Crystal record: K2PtF4 (P4/mmm)

This crystal was derived from K2PtCl4 (P4/mmm) by replacing Cl by F.

Method
We optimised the atoms and lattice with plane-wave r2SCAN in VASP, keeping the symmetry. We then ran the hybrid HSE06@PBE (GPAW) on the result. For comparison we relaxed it with PBEsol (GPAW) and the machine-learned potential PET-MAD-S 1.6.

Computing times, on virtual CPUs of a shared Intel Xeon server
Method | k-points | One run
r2SCAN (VASP) | 5×5×8 | not given
r2SCAN (GPAW) | 5×5×8 | 4.2 min on 2 CPUs
PBEsol (GPAW) | 5×5×8 | 98 s on 2 CPUs
MS2 (GPAW) | 5×5×8 | 4.8 min on 2 CPUs
HSE06@PBE (GPAW) | 3×3×5 | 1.8 min on 2 CPUs
PET-MAD-S 1.6 | n/a | under 1 s on 1 CPU
One run is the wall time to compute the 7-atom cell from scratch, at fixed geometry with those k-points, plus any analysis of its bands, orbitals and charges, which differs between methods.

Spin-orbit coupling is left out of the properties listed below, though the crystal holds Pt.

Structure
The crystal is tetragonal, P4/mmm (No. 123), with a = 6.041 Å, c = 3.489 Å. Its sites are F 4j (0.233, 0.233, 0); K 2e (0, 1/2, 1/2); Pt 1a (0, 0, 0). K has 8 F at 2.76 Å; Pt has 4 F at 1.99 Å.

Properties
Property | r2SCAN | HSE06@PBE | PBEsol | PET-MAD-S 1.6
Band gap (eV) | 2.01 | 3.19 | 1.71 | n/a
Formation energy (eV/atom) | −2.319 | n/a | −2.085 | −2.360
Volume per atom (Å³) | 18.19 | n/a | 18.09 | 18.20
Bulk modulus (GPa) | n/a | n/a | 23 | 25
Shear modulus (GPa) | n/a | n/a | 12 | 13
Debye temperature from elasticity (K) | n/a | n/a | 206 | 210
Highest TO phonon at Γ (cm⁻¹) | n/a | n/a | 535 | 532

In r2SCAN the gap is indirect; the valence edge is mainly Pt d; the conduction edge is mainly Pt d and F p.

Stability
At 0 K, PBEsol finds no imaginary vibration at the zone centre.